Relaxed structures: Te

The amount of I in Te was varied, by putting it in place of one Te atom in cells of 27, 18 and 9 atoms. In each cell the atoms and the lattice relaxed.

Te (P3121), relaxed in r2SCAN+D3(BJ) (VASP):
{"group": "P3_121", "cell": {"a": 4.47, "c": 5.934}, "sites": [["Te", "3a", 0, 0.265, "2/3"]]}

Te (P3121), relaxed in rev-vdW-DF2 (VASP):
{"group": "P3_121", "cell": {"a": 4.4, "c": 5.997}, "sites": [["Te", "3a", 0, 0.2796, "2/3"]]}

I substituting for Te in Te (P3121), 3.7% I, relaxed in r2SCAN+D3(BJ) (VASP):
27
Lattice="6.6953 -3.8556 6.0387 0 -7.7657 -6.0704 6.6953 3.8556 -6.0387" pbc="T T T"
I 7.541 -3.904 -10.093
Te 5.916 -2.72 -7.769
Te 1.697 -4.858 -6.078
Te 10.62 -4.886 -6.09
Te 6.098 -4.835 -5.989
Te 3.94 -1.045 -6.002
Te 8.334 -1.022 -6.047
Te 5.674 -7.76 -4.054
Te 10.122 -7.76 -4.054
Te 12.389 -3.912 -4.078
Te 3.424 -3.858 -4.041
Te 7.87 -3.852 -3.975
Te 5.694 0.014 -3.999
Te 10.12 -0.04 -4.036
Te 10.635 -2.853 -2.074
Te 3.939 -6.748 -2.045
Te 8.393 -6.729 -2.049
Te 1.638 -2.876 -2.03
Te 6.097 -2.842 -1.992
Te 3.925 0.988 -1.986
Te 8.392 0.96 -1.999
Te 12.612 -1.178 -0.308
Te 6.097 -4.911 -0.046
Te 3.939 -1.006 0.007
Te 8.393 -1.024 0.011
Te 7.87 -3.902 1.938
Te 6.098 -2.919 3.952

I substituting for Te in Te (P3121), 3.7% I, relaxed in rev-vdW-DF2 (VASP):
27
Lattice="6.604 -3.8006 6.0992 0 -7.6411 -6.1224 6.604 3.8006 -6.0992" pbc="T T T"
I 7.555 -3.836 -10.186
Te 5.831 -2.665 -7.875
Te 10.448 -4.864 -6.133
Te 5.989 -4.846 -6.074
Te 3.852 -1.063 -6.06
Te 8.198 -1.053 -6.103
Te 5.626 -7.637 -4.087
Te 10.026 -7.637 -4.087
Te 12.28 -3.851 -4.108
Te 3.42 -3.804 -4.082
Te 10.024 -0.028 -4.068
Te 7.816 -3.803 -4.031
Te 5.676 0.019 -4.042
Te 8.238 -6.558 -2.067
Te 10.456 -2.769 -2.091
Te 3.853 -6.591 -2.035
Te 1.594 -2.779 -2.047
Te 5.99 -2.754 -2.012
Te 3.844 1.033 -2.017
Te 8.238 0.99 -2.001
Te 12.435 -1.166 -0.275
Te 8.238 -8.622 -0.05
Te 5.99 -4.878 -0.039
Te 8.238 -1.075 0.016
Te 3.853 -1.042 -0.016
Te 7.816 -3.829 1.98
Te 5.989 -2.786 4.023

I substituting for Te in Te (P3121), 3.7% I, relaxed in LDA (GPAW):
27
Lattice="6.3717 -3.671 6.0422 0 -7.366 -6.0561 6.3717 3.671 -6.0422" pbc="T T T"
I 7.319 -3.692 -10.083
Te 5.604 -2.555 -7.801
Te 10.06 -4.715 -6.068
Te 5.759 -4.706 -6.024
Te 3.688 -1.034 -5.991
Te 7.9 -1.034 -6.048
Te 11.871 -3.711 -4.071
Te 5.447 -7.363 -4.041
Te 9.705 -7.363 -4.041
Te 3.331 -3.665 -4.034
Te 7.573 -3.667 -4.002
Te 5.5 0.021 -3.996
Te 9.703 -0.025 -4.033
Te 10.06 -2.655 -2.076
Te 3.7 -6.334 -2.004
Te 7.942 -6.298 -2.039
Te 1.529 -2.656 -2.019
Te 5.781 -2.634 -1.989
Te 3.688 1.025 -1.999
Te 7.943 0.961 -1.982
Te 11.976 -1.135 -0.266
Te 7.943 -8.322 -0.043
Te 5.781 -4.726 -0.036
Te 7.942 -1.063 0.014
Te 3.7 -1.027 -0.021
Te 7.573 -3.693 1.977
Te 5.759 -2.654 3.999

I substituting for Te in Te (P3121), 5.56% I, relaxed in r2SCAN+D3(BJ) (VASP):
18
Lattice="6.659 3.8521 0.0147 6.659 -3.8521 -0.0147 0 -0.0495 -12.134" pbc="T T T"
Te 3.903 -1.129 -12.114
I 0.88 -0.041 -10.112
Te 5.6 -0.041 -10.112
Te 10.047 -0.041 -10.112
Te 3.903 1.047 -8.109
Te 8.33 0.959 -8.064
Te 5.872 -2.675 -7.814
Te 3.909 -0.971 -6.067
Te 8.355 -1.017 -6.052
Te 6.067 2.888 -6.036
Te 1.251 -0.017 -4.045
Te 5.737 -0.017 -4.045
Te 10.16 -0.017 -4.045
Te 6.067 -2.921 -2.053
Te 3.909 0.938 -2.023
Te 8.355 0.984 -2.038
Te 5.872 2.642 -0.276
Te 8.33 -0.992 -0.025

I substituting for Te in Te (P3121), 5.56% I, relaxed in rev-vdW-DF2 (VASP):
18
Lattice="6.7022 3.7924 -0.0119 6.7022 -3.7924 0.0119 0 0.0348 -12.0432" pbc="T T T"
Te 3.891 -1.071 -12.027
I 1.074 0.029 -10.036
Te 5.7 0.029 -10.036
Te 10.163 0.029 -10.036
Te 8.34 1.044 -7.978
Te 3.891 1.129 -8.045
Te 5.887 -2.581 -7.778
Te 3.875 -0.984 -6.016
Te 8.372 -1.046 -5.997
Te 6.078 2.78 -6.03
Te 1.315 0.012 -4.014
Te 5.827 0.012 -4.014
Te 10.27 0.012 -4.014
Te 6.078 -2.756 -1.999
Te 3.875 1.007 -2.013
Te 8.372 1.069 -2.032
Te 5.887 2.604 -0.251
Te 8.34 -1.021 -0.051

I substituting for Te in Te (P3121), 5.56% I, relaxed in LDA (GPAW):
18
Lattice="6.2996 3.674 0.0239 6.2996 -3.674 -0.0239 0 -0.0763 -12.1179" pbc="T T T"
I 1.064 -0.064 -10.098
Te 5.414 -0.064 -10.098
Te 9.588 -0.064 -10.098
Te 3.673 1.029 -8.072
Te 7.815 0.919 -8.037
Te 5.544 -2.58 -7.875
Te 3.636 -1.065 -6.07
Te 5.689 2.585 -6.054
Te 7.835 -1.109 -6.046
Te 1.232 -0.025 -4.039
Te 5.468 -0.025 -4.039
Te 9.644 -0.025 -4.039
Te 5.689 -2.636 -2.024
Te 3.636 1.015 -2.009
Te 7.835 1.058 -2.033
Te 5.544 2.53 -0.204
Te 3.673 -1.08 -0.007
Te 7.815 -0.97 -0.042

I substituting for Te in Te (P3121), 11.1% I, relaxed in r2SCAN+D3(BJ) (VASP) (doubtful):
9
Lattice="4.5476 0.1796 5.8269 -2.1927 3.7861 5.8824 -2.5031 -3.9713 5.8836" pbc="T T T"
Te -0.967 1.605 3.885
Te -0.596 -1.291 5.943
Te 1.315 -0.165 7.794
Te -3.135 -0.182 7.974
I -0.781 3.479 7.95
Te 1.395 -2.185 9.786
Te -0.953 1.22 9.954
Te 1.521 2.539 11.374
Te -0.584 -1.255 11.594

I substituting for Te in Te (P3121), 11.1% I, relaxed in rev-vdW-DF2 (VASP) (doubtful: the cells may differ in a second way, such as a distortion that only some of them made, so their differences needn't come from the stated change):
9
Lattice="4.4916 0.1818 5.8996 -2.1625 3.7687 5.9553 -2.4263 -3.8662 5.9164" pbc="T T T"
Te -0.924 1.465 3.969
Te -0.633 -1.195 5.948
Te 1.368 -0.041 7.879
Te -3.059 -0.113 8.031
I -0.743 3.613 7.994
Te 1.431 -2.227 9.902
Te -0.904 1.239 10.014
Te 1.506 2.586 11.582
Te -0.592 -1.221 11.722

I substituting for Te in Te (P3121), 11.1% I, relaxed in LDA (GPAW) (doubtful: the cells may differ in a second way, such as a distortion that only some of them made, so their differences needn't come from the stated change):
9
Lattice="4.3329 0.1939 5.7915 -2.0853 3.7203 5.8549 -2.3237 -3.7567 5.7837" pbc="T T T"
Te -0.891 1.392 3.912
Te -0.63 -1.124 5.791
Te 1.355 0.045 7.729
Te -2.938 -0.055 7.847
I -0.702 3.655 7.829
Te 1.406 -2.206 9.727
Te -0.851 1.228 9.804
Te 1.436 2.591 11.412
Te -0.574 -1.175 11.523
